Cs2AgFeCl6 (Fm-3m)

The starting structure is a calculated one from the Alexandria database (agm002204962).

Method
We optimised the atoms and lattice with plane-wave HSE06 in our DFT code, keeping the symmetry. For comparison we relaxed it with r2SCAN (our DFT code).

Computing times, on virtual CPUs of a shared Intel Xeon server
Method | k-points | One run
HSE06 (our DFT code) | 4×4×4 | 94 s on 4 CPUs
r2SCAN (our DFT code) | 4×4×4 | 83 s on 1 CPU
r2SCAN+rVV10 (our DFT code) | 4×4×4 | 37 s on 2 CPUs
HSEsol (VASP) | 3×3×3 | not given
One run is the wall time to compute the 10-atom cell from scratch, at fixed geometry with those k-points, plus any analysis of its bands, orbitals and charges, which differs between methods.

Bulk Cs2AgFeCl6 was computed with parallel spins. At its relaxed geometry under PBEsol, the lower of two antiparallel starts ends about 60 meV per magnetic atom lower, so the moment, gap and stability given are not the ground state's. A review of the runs doubts the spin moment per atom from AM05 (SIESTA), as the smearing may have much effect on the result.

Structure
data_Cs2AgFeCl6
_symmetry_space_group_name_H-M 'Fm-3m'
_symmetry_Int_Tables_number 225
_cell_length_a 10.38
_cell_length_b 10.38
_cell_length_c 10.38
_cell_angle_alpha 90
_cell_angle_beta 90
_cell_angle_gamma 90
loop_
_atom_site_label
_atom_site_fract_x
_atom_site_fract_y
_atom_site_fract_z
Cl1 0 0 0.2682
Fe1 0 0 0.5
Ag1 0 0 0
Cs1 0.25 0.25 0.25

Properties
Property | HSE06 | r2SCAN
Band gap (eV) | 2.04 | 0.71
Formation energy (eV/atom) | −1.473 | −1.562
Spin moment per atom (μB) | 0.50 | 0.50
Volume per atom (Å³) | 27.96 | 27.19

PBEsol in our DFT code disagrees on the band gap, giving 0.00 eV. Local-orbital AM05 in the program SIESTA disagrees on the band gap, giving 0.02 eV. PBEsol+DMFT in the program w2dynamics has no result, as it moved more charge than its fixed density allows.

Experiment
The measured lattice constant a is 10.2138 Å at 30 K (Mopoung et al., 2025; the middle of 3 reports), while HSE06 gives 10.380 Å. The measured volume per atom is 26.64 Å³ at 30 K (Mopoung et al., 2025; one of 2 reports), while HSE06 gives 27.96 Å³. The measured band gap is 1.55 eV (quoted by Armer, 2022; one of 2 reports), while HSE06 gives 2.04 eV. The measured ordered moment of Fe is 3.5 μB at 2 K (Mopoung et al., 2025; it includes the orbital moment), while HSE06 gives 4.18 μB.

Stability
At 0 K, PBEsol in our DFT code finds no imaginary vibration at the zone centre.